Relaxed structures: MgCu2SiS4

In MgCu2SiS4, one Si atom in 4 was replaced by B, In or Sb. All runs used one cell of 32 atoms, in which the atoms and the lattice relaxed.

MgCu2SiS4 (Pmn21), relaxed in r2SCAN (our DFT code):
{"group": "Pmn2_1", "cell": {"a": 7.542, "b": 6.406, "c": 6.17}, "sites": [["Cu", "4b", 0.2478, 0.1769, 0.0008], ["Mg", "2a", 0, 0.3441, 0.4902], ["S", "2a", 0, 0.3589, 0.8895], ["S", "2a", 0, 0.6954, 0.3395], ["S", "4b", 0.2285, 0.8381, 0.8698], ["Si", "2a", 0, 0.6782, 0.9925]]}

MgCu2SiS4 (Pmn21), relaxed in optPBE-vdW (VASP):
{"group": "Pmn2_1", "cell": {"a": 7.605, "b": 6.498, "c": 6.25}, "sites": [["Cu", "4b", 0.2477, 0.1774, 0.0017], ["Mg", "2a", 0, 0.345, 0.4899], ["S", "2a", 0, 0.3605, 0.886], ["S", "2a", 0, 0.692, 0.3382], ["S", "4b", 0.2295, 0.8371, 0.8716], ["Si", "2a", 0, 0.6772, 0.9921]]}

MgCu2SiS4 (Pmn21), relaxed in r2SCAN+D3(BJ)-ATM (our DFT code):
{"group": "Pmn2_1", "cell": {"a": 7.512, "b": 6.375, "c": 6.147}, "sites": [["Cu", "4b", 0.2478, 0.1771, 0.0009], ["Mg", "2a", 0, 0.3435, 0.4902], ["S", "2a", 0, 0.3582, 0.8892], ["S", "2a", 0, 0.6954, 0.3399], ["S", "4b", 0.2288, 0.8384, 0.8696], ["Si", "2a", 0, 0.6781, 0.9926]]}

B substituting for Si in MgCu2SiS4 (Pmn21), 1 in 4, relaxed in r2SCAN (our DFT code):
32
Lattice="0 6.3745 6.1332 0 -6.3794 6.1382 7.4463 -0.0024 6.1357" pbc="T T T"
Cu 1.851 1.159 2.976
Mg 0 -2.25 3.205
S 2.024 -1.001 3.864
S 0 1.934 4.066
B 0 -4.343 6.167
Cu 1.782 -1.192 6.155
Cu 5.65 -1.051 6.165
Si 0 2.039 6.202
Mg 3.786 2.173 6.2
S 0 -2.477 6.743
S 1.57 -5.261 6.868
S 5.877 1.116 6.865
S 0 4.075 6.86
S 1.717 1.006 6.956
S 3.744 -1.925 7.1
Cu 5.596 1.156 9.111
Mg 0 -2.245 9.162
Si 3.721 -2.044 9.243
Si 3.726 4.333 9.241
Cu 1.815 1.147 9.254
S 3.717 -4.096 9.865
S 3.729 2.281 9.862
S 1.989 -1.048 10.002
S 5.423 -1.004 10
S 5.457 5.329 9.999
S 0 1.939 10.35
Cu 5.664 -1.194 12.291
Cu 1.797 -1.053 12.301
Mg 3.66 2.171 12.336
S 5.729 1.004 13.091
S 3.702 -1.928 13.236
Cu 5.631 1.145 15.39

B substituting for Si in MgCu2SiS4 (Pmn21), 1 in 4, relaxed in PBEsol (our DFT code):
32
Lattice="0 6.3082 6.0906 0 -6.3182 6.101 7.4191 -0.005 6.0958" pbc="T T T"
Cu 1.845 1.15 2.956
Mg 0 -2.231 3.194
S 2.013 -0.968 3.852
S 0 1.894 4.024
B 0 -4.31 6.128
Cu 1.779 -1.181 6.109
Cu 5.625 -1.049 6.122
Si 0 2.016 6.164
Mg 3.771 2.143 6.163
S 0 -2.448 6.677
S 1.556 -5.222 6.834
S 5.863 1.091 6.829
S 0 4.06 6.809
S 1.712 0.972 6.927
S 3.73 -1.886 7.039
Mg 0 -2.221 9.093
Cu 5.574 1.145 9.052
Si 3.707 -2.024 9.185
Cu 1.812 1.131 9.191
Si 3.712 4.29 9.18
S 3.704 -4.083 9.792
S 3.715 2.23 9.786
S 5.406 -0.973 9.948
S 5.442 5.29 9.949
S 1.977 -1.023 9.954
S 0 1.888 10.279
Cu 5.64 -1.187 12.205
Cu 1.795 -1.054 12.218
Mg 3.648 2.138 12.259
S 5.707 0.967 13.023
S 3.689 -1.891 13.135
Cu 5.607 1.126 15.287

B substituting for Si in MgCu2SiS4 (Pmn21), 1 in 4, relaxed in optPBE-vdW (VASP):
32
Lattice="0 6.4666 6.2108 0 -6.4723 6.2167 7.503 -0.0029 6.2138" pbc="T T T"
Cu 1.868 1.182 2.999
Mg 0 -2.286 3.251
S 2.032 -1.02 3.903
S 0 1.977 4.127
B 0 -4.401 6.248
Cu 1.789 -1.219 6.23
Cu 5.701 -1.065 6.238
Si 0 2.07 6.285
Mg 3.816 2.213 6.282
S 1.584 -5.331 6.94
S 0 -2.534 6.852
S 5.919 1.139 6.937
S 1.74 1.024 7.033
S 0 4.118 6.971
S 3.776 -1.973 7.198
Cu 5.635 1.179 9.213
Mg 0 -2.29 9.286
Si 3.75 -2.079 9.363
Cu 1.824 1.17 9.367
Si 3.753 4.391 9.361
S 3.745 -4.145 10.012
S 3.758 2.325 10.009
S 1.995 -1.07 10.115
S 5.471 -1.023 10.117
S 5.508 5.399 10.112
S 0 1.991 10.496
Cu 5.714 -1.222 12.444
Cu 1.802 -1.068 12.451
Mg 3.687 2.21 12.495
S 5.763 1.021 13.247
S 3.727 -1.976 13.412
Cu 5.679 1.167 15.581

B substituting for Si in MgCu2SiS4 (Pmn21), 1 in 4, relaxed in r2SCAN+D3(BJ)-ATM (our DFT code):
32
Lattice="0 6.3469 6.1113 0 -6.3496 6.1141 7.4137 -0.0013 6.1127" pbc="T T T"
Cu 1.844 1.157 2.964
Mg 0 -2.237 3.194
S 2.012 -0.992 3.85
S 0 1.926 4.049
B 0 -4.323 6.142
Cu 1.774 -1.185 6.13
Cu 5.625 -1.048 6.14
Si 0 2.031 6.18
Mg 3.769 2.163 6.179
S 0 -2.464 6.717
S 1.565 -5.239 6.842
S 5.849 1.109 6.84
S 0 4.061 6.839
S 1.713 0.999 6.931
S 3.728 -1.915 7.071
Mg 0 -2.232 9.126
Cu 5.57 1.155 9.077
Si 3.704 -2.033 9.208
Cu 1.808 1.144 9.217
Si 3.709 4.315 9.207
S 3.701 -4.079 9.831
S 3.712 2.269 9.829
S 1.977 -1.04 9.965
S 5.401 -0.993 9.963
S 5.437 5.308 9.964
S 0 1.932 10.31
Cu 5.64 -1.187 12.243
Cu 1.788 -1.049 12.252
Mg 3.645 2.162 12.292
S 5.701 0.998 13.044
S 3.686 -1.916 13.184
Cu 5.606 1.142 15.33

B substituting for Si in MgCu2SiS4 (Pmn21), 1 in 4, relaxed in HSE06 (our DFT code):
32
Lattice="0 6.4451 6.1655 0 -6.449 6.1696 7.4431 -0.002 6.1675" pbc="T T T"
Cu 1.849 1.177 2.985
Mg 0 -2.285 3.232
S 2.024 -1.023 3.866
S 0 1.973 4.11
B 0 -4.39 6.201
Cu 1.768 -1.212 6.19
Cu 5.658 -1.062 6.201
Si 0 2.058 6.239
Mg 3.79 2.211 6.232
S 0 -2.54 6.796
S 1.564 -5.309 6.885
S 5.879 1.138 6.883
S 0 4.083 6.915
S 1.719 1.028 6.973
S 3.742 -1.964 7.152
Mg 0 -2.285 9.22
Cu 5.594 1.175 9.152
Si 3.718 -2.064 9.291
Cu 1.81 1.168 9.301
Si 3.725 4.383 9.289
S 3.716 -4.108 9.923
S 3.727 2.339 9.921
S 1.988 -1.07 10.033
S 5.419 -1.025 10.034
S 5.455 5.377 10.031
S 0 1.983 10.425
Cu 5.675 -1.214 12.357
Cu 1.785 -1.064 12.368
Mg 3.653 2.209 12.399
S 5.724 1.026 13.141
S 3.701 -1.966 13.319
Cu 5.633 1.166 15.468

In substituting for Si in MgCu2SiS4 (Pmn21), 1 in 4, relaxed in r2SCAN (our DFT code):
32
Lattice="0 6.508 6.2438 0 -6.4882 6.2233 7.5718 0.0099 6.2335" pbc="T T T"
Mg 0 -2.205 3.063
Cu 1.951 1.121 3.174
S 2.048 -1.086 3.951
S 0 1.991 4.077
Cu 5.624 -1.177 6.25
Si 0 2.112 6.235
In 0 -4.383 6.264
Cu 1.894 -1.094 6.256
Mg 3.788 2.236 6.304
S 0 4.189 6.821
S 0 -2.063 7.039
S 1.735 1.106 6.993
S 1.948 -5.569 7.131
S 5.624 0.929 7.142
S 3.742 -2.018 7.258
Cu 1.943 1.157 9.296
Si 3.789 -2.087 9.411
Cu 5.621 1.131 9.407
Si 3.783 4.411 9.421
Mg 0 -2.162 9.457
S 3.803 -4.14 10.057
S 0 2.024 10.067
S 3.769 2.358 10.068
S 5.524 -1.076 10.185
S 2.094 -1.018 10.179
S 5.478 5.48 10.189
Cu 1.948 -1.167 12.483
Cu 5.678 -1.084 12.489
Mg 3.783 2.246 12.537
S 5.837 1.116 13.226
S 3.829 -2.009 13.492
Cu 5.629 1.167 15.529

In substituting for Si in MgCu2SiS4 (Pmn21), 1 in 4, relaxed in PBEsol (our DFT code):
32
Lattice="0 6.45 6.2031 0 -6.4314 6.1837 7.5344 0.0093 6.1934" pbc="T T T"
Mg 0 -2.173 3.038
Cu 1.94 1.107 3.156
S 2.036 -1.057 3.945
S 0 1.944 4.035
In 0 -4.341 6.225
Cu 5.598 -1.175 6.205
Cu 1.885 -1.082 6.213
Si 0 2.085 6.197
Mg 3.776 2.216 6.259
S 0 4.173 6.759
S 0 -2.026 6.989
S 1.735 1.077 6.965
S 1.931 -5.54 7.1
S 5.603 0.901 7.109
S 3.722 -1.978 7.194
Cu 1.932 1.144 9.233
Cu 5.595 1.116 9.35
Mg 0 -2.148 9.408
Si 3.768 -2.065 9.35
Si 3.767 4.375 9.36
S 3.783 -4.13 9.976
S 0 1.995 9.993
S 3.751 2.311 9.986
S 2.078 -0.985 10.128
S 5.499 -1.047 10.138
S 5.456 5.456 10.137
Cu 1.936 -1.165 12.399
Cu 5.65 -1.073 12.406
Mg 3.758 2.225 12.452
S 5.8 1.086 13.158
S 3.813 -1.969 13.388
Cu 5.602 1.154 15.427

In substituting for Si in MgCu2SiS4 (Pmn21), 1 in 4, relaxed in optPBE-vdW (VASP):
32
Lattice="0 6.6008 6.3241 0 -6.5827 6.3054 7.6416 0.009 6.3148" pbc="T T T"
Mg 0 -2.252 3.107
Cu 1.968 1.146 3.206
S 2.058 -1.109 3.988
S 0 2.046 4.137
Cu 5.676 -1.194 6.329
Cu 1.906 -1.122 6.329
Si 0 2.149 6.318
In 0 -4.445 6.353
Mg 3.819 2.274 6.39
S 0 4.241 6.932
S 1.755 1.125 7.069
S 1.982 -5.645 7.215
S 0 -2.1 7.154
S 5.66 0.946 7.225
S 3.776 -2.068 7.362
Cu 1.96 1.177 9.409
Si 3.824 -2.124 9.537
Cu 5.673 1.155 9.52
Si 3.818 4.467 9.546
Mg 0 -2.196 9.585
S 3.84 -4.191 10.212
S 0 2.062 10.202
S 3.802 2.4 10.221
S 5.584 -1.1 10.302
S 2.108 -1.042 10.303
S 5.533 5.55 10.312
Cu 1.965 -1.185 12.644
Cu 5.735 -1.113 12.644
Mg 3.822 2.284 12.705
S 5.887 1.135 13.384
S 3.866 -2.059 13.677
Cu 5.681 1.186 15.724

In substituting for Si in MgCu2SiS4 (Pmn21), 1 in 4, relaxed in r2SCAN+D3(BJ)-ATM (our DFT code):
32
Lattice="0 6.4783 6.2216 0 -6.4561 6.1986 7.5386 0.0111 6.2101" pbc="T T T"
Mg 0 -2.189 3.047
Cu 1.942 1.116 3.164
S 2.036 -1.078 3.938
S 0 1.981 4.059
In 0 -4.358 6.239
Cu 5.6 -1.173 6.223
Cu 1.888 -1.087 6.23
Si 0 2.102 6.212
Mg 3.773 2.227 6.28
S 0 4.174 6.796
S 0 -2.048 7.017
S 1.731 1.1 6.968
S 1.94 -5.544 7.105
S 5.599 0.923 7.117
S 3.726 -2.007 7.229
Cu 1.937 1.152 9.259
Mg 0 -2.149 9.426
Si 3.772 -2.075 9.375
Cu 5.596 1.127 9.374
Si 3.767 4.392 9.386
S 3.786 -4.123 10.021
S 0 2.018 10.026
S 3.752 2.344 10.033
S 5.503 -1.067 10.148
S 2.082 -1.007 10.141
S 5.456 5.46 10.153
Cu 1.938 -1.162 12.433
Cu 5.65 -1.076 12.44
Mg 3.765 2.238 12.49
S 5.807 1.111 13.178
S 3.813 -1.996 13.439
Cu 5.601 1.164 15.469

Sb substituting for Si in MgCu2SiS4 (Pmn21), 1 in 4, spin-polarized, relaxed in r2SCAN (our DFT code):
32
Lattice="0 6.5134 6.2825 0 -6.4586 6.2254 7.5963 0.0274 6.254" pbc="T T T"
Mg 0 -2.206 3.015
Cu 1.944 1.096 3.204
S 2.031 -1.108 3.962
S 0 2 4.109
Sb 0 -4.254 6.244
Cu 1.888 -1.083 6.261
Cu 5.628 -1.142 6.261
Si 0 2.122 6.257
Mg 3.8 2.268 6.324
S 0 4.201 6.828
S 1.754 1.123 6.992
S 1.922 -5.542 7.17
S 0 -1.923 7.191
S 5.674 0.944 7.198
S 3.758 -1.989 7.29
Cu 1.967 1.166 9.273
Si 3.811 -2.073 9.442
Cu 5.652 1.123 9.458
Si 3.785 4.413 9.47
Mg 0 -2.1 9.621
S 0 1.984 9.986
S 3.811 -4.123 10.079
S 3.786 2.363 10.107
S 5.565 -1.08 10.216
S 2.137 -0.981 10.221
S 5.459 5.505 10.249
Cu 1.968 -1.114 12.514
Cu 5.708 -1.055 12.515
Mg 3.796 2.295 12.578
S 5.843 1.151 13.246
S 3.838 -1.962 13.544
Cu 5.629 1.194 15.527

Sb substituting for Si in MgCu2SiS4 (Pmn21), 1 in 4, spin-polarized, relaxed in PBEsol (our DFT code):
32
Lattice="0 6.4487 6.2244 0 -6.4135 6.1876 7.5731 0.0176 6.206" pbc="T T T"
Mg 0 -2.152 2.994
Cu 1.941 1.089 3.185
S 2.032 -1.077 3.95
S 0 1.944 4.059
Sb 0 -4.257 6.215
Cu 5.618 -1.163 6.209
Cu 1.889 -1.09 6.217
Si 0 2.082 6.213
Mg 3.787 2.233 6.268
S 0 4.174 6.751
S 1.752 1.081 6.959
S 1.937 -5.538 7.139
S 0 -1.914 7.104
S 3.745 -1.962 7.214
S 5.636 0.894 7.157
Cu 1.955 1.155 9.215
Si 3.794 -2.06 9.37
Cu 5.633 1.107 9.391
Si 3.779 4.371 9.388
Mg 0 -2.11 9.542
S 0 1.977 9.908
S 3.798 -4.121 9.989
S 3.775 2.31 10.007
S 2.117 -0.964 10.149
S 5.541 -1.059 10.156
S 5.456 5.467 10.167
Cu 1.955 -1.145 12.415
Cu 5.684 -1.073 12.423
Mg 3.786 2.251 12.474
S 5.821 1.099 13.165
S 3.828 -1.944 13.42
Cu 5.618 1.173 15.421

Sb substituting for Si in MgCu2SiS4 (Pmn21), 1 in 4, spin-polarized, relaxed in optPBE-vdW (VASP):
32
Lattice="0 6.5992 6.3467 0 -6.5674 6.3137 7.6782 0.0159 6.3302" pbc="T T T"
Mg 0 -2.244 3.067
Cu 1.968 1.117 3.234
S 2.053 -1.131 3.995
S 0 2.052 4.159
Cu 5.681 -1.183 6.337
Cu 1.903 -1.119 6.327
Si 0 2.155 6.332
Sb 0 -4.355 6.352
Mg 3.826 2.291 6.401
S 0 4.247 6.93
S 1.769 1.133 7.067
S 1.993 -5.647 7.26
S 0 -1.976 7.274
S 5.685 0.936 7.276
S 3.791 -2.059 7.39
Cu 1.981 1.178 9.385
Si 3.847 -2.126 9.563
Cu 5.711 1.133 9.564
Si 3.831 4.457 9.579
Mg 0 -2.155 9.719
S 0 2.03 10.128
S 3.855 -4.187 10.233
S 3.823 2.396 10.249
S 5.625 -1.115 10.326
S 2.148 -1.023 10.336
S 5.53 5.561 10.352
Cu 1.997 -1.168 12.667
Cu 5.775 -1.103 12.657
Mg 3.853 2.307 12.731
S 5.91 1.149 13.397
S 3.888 -2.043 13.72
Cu 5.697 1.194 15.715

Sb substituting for Si in MgCu2SiS4 (Pmn21), 1 in 4, spin-polarized, relaxed in r2SCAN+D3(BJ)-ATM (our DFT code):
32
Lattice="0 6.4828 6.2652 0 -6.4184 6.1981 7.5614 0.0322 6.2317" pbc="T T T"
Mg 0 -2.195 2.995
Cu 1.932 1.09 3.195
S 2.014 -1.102 3.949
S 0 1.99 4.093
Sb 0 -4.206 6.21
Cu 1.879 -1.078 6.236
Cu 5.605 -1.129 6.235
Si 0 2.112 6.235
Mg 3.789 2.261 6.303
S 0 4.187 6.802
S 1.752 1.12 6.966
S 1.903 -5.503 7.14
S 0 -1.896 7.188
S 5.659 0.948 7.173
S 3.743 -1.97 7.261
Cu 1.966 1.166 9.235
Si 3.796 -2.056 9.407
Cu 5.629 1.122 9.427
Si 3.766 4.395 9.44
Mg 0 -2.075 9.606
S 0 1.972 9.943
S 3.791 -4.101 10.041
S 3.77 2.35 10.075
S 5.548 -1.07 10.181
S 2.131 -0.963 10.186
S 5.43 5.488 10.22
Cu 1.957 -1.096 12.467
Cu 5.683 -1.045 12.468
Mg 3.772 2.293 12.534
S 5.809 1.152 13.197
S 3.818 -1.938 13.493
Cu 5.595 1.198 15.467

Sb substituting for Si in MgCu2SiS4 (Pmn21), 1 in 4, spin-polarized, relaxed in HSE06 (our DFT code):
32
Lattice="0 6.5676 6.2973 0 -6.5204 6.2485 7.6362 0.0236 6.2729" pbc="T T T"
Mg 0 -2.236 3.043
Cu 1.958 1.123 3.216
S 2.052 -1.127 3.945
S 0 2.041 4.134
Sb 0 -4.327 6.284
Cu 5.662 -1.172 6.277
Cu 1.906 -1.095 6.275
Si 0 2.142 6.278
Mg 3.795 2.294 6.35
S 0 4.207 6.87
S 1.745 1.14 7.008
S 1.942 -5.575 7.163
S 0 -2.001 7.186
S 5.694 0.969 7.187
S 3.779 -2.028 7.326
Cu 1.982 1.172 9.32
Si 3.83 -2.097 9.47
Cu 5.678 1.147 9.489
Si 3.806 4.447 9.495
Mg 0 -2.138 9.627
S 3.833 -4.133 10.127
S 0 2.022 10.071
S 5.585 -1.103 10.218
S 2.145 -1.019 10.23
S 3.804 2.411 10.152
S 5.491 5.525 10.255
Cu 5.731 -1.071 12.548
Cu 1.974 -1.148 12.55
Mg 3.842 2.317 12.623
S 5.892 1.163 13.281
S 3.857 -2.004 13.599
Cu 5.655 1.196 15.593
